Ta6ON5 (I4/mmm)

Ta6ON5 was modelled from NbO (Pm-3m) by replacing 83.3% of the O by N in an ordered pattern, then replacing Nb by Ta.

Method
r2SCAN: meta-GGA DFT (our DFT code), gave the structure
HSE06: hybrid DFT (our DFT code), at the r2SCAN geometry
PBEsol: plane-wave DFT (our DFT code), relaxed for itself
SevenNet-0: machine-learned potential, relaxed for itself

Computing times, on virtual CPUs of a shared AMD EPYC server
Method | k-points | One run
r2SCAN (our DFT code) | 8×8×8 | 64 s on 1 CPU
r2SCAN (GPAW) | 8×8×8 | not given
PBEsol (our DFT code) | 8×8×8 | 36 s on 1 CPU
rMS-RPBEl (VASP) | 8×8×8 | not given
SCAN (VASP) | 8×8×8 | not given
HSE06 (our DFT code) | 8×8×8 | 66 s on 12 CPUs
SevenNet-0 | n/a | under 1 s on 1 CPU
One run is the wall time to compute the 12-atom cell from scratch, at fixed geometry with those k-points, plus any analysis of its bands, orbitals and charges, which differs between methods.

HSE06 tends to make a metal's bands too wide and its moments too large, so a GGA is often nearer to measurement. The density of states is a broadened average over interpolated bands, and can be 20% or more from the value at the Fermi level itself.

Structure
The crystal is tetragonal (I4/mmm). Its primitive cell in extended XYZ format, in Å:
12
Lattice="4.2797 0 4.2797 0 4.126 4.2797 0 -4.126 4.2797" pbc="T T T"
N 2.14 0 8.559
N 2.14 0 4.28
N 0 -2.063 4.28
N 0 0 2.14
N 0 0 6.42
O 0 2.063 4.28
Ta 0 -2.063 6.372
Ta 0 -2.063 2.188
Ta 2.14 0 2.14
Ta 2.14 0 6.42
Ta 2.092 -2.063 4.28
Ta 2.188 -2.063 8.559

Stability
At 0 K, PBEsol finds it unstable, with imaginary vibration at the zone centre (down to 75i cm⁻¹).

Properties
Property | Method and value
Formation energy (eV/atom) | r2SCAN gives −1.124, PBEsol gives −1.096
Volume per atom (Å³) | r2SCAN gives 12.60, PBEsol gives 12.43, SevenNet-0 gives 12.76
Bulk modulus (GPa) | SevenNet-0 gives 268
Density of states within 0.4 eV of E_F (states/eV per atom) | r2SCAN gives 0.50, HSE06 gives 0.39, PBEsol gives 0.56
Highest phonon at Γ (cm⁻¹) | PBEsol gives 701, SevenNet-0 gives 560

It has no band gap in r2SCAN, and the states at the Fermi level are mainly Ta d. It has none in HSE06 either. rMS-RPBEl in the program VASP disagrees on the formation energy, giving −0.804 eV/atom.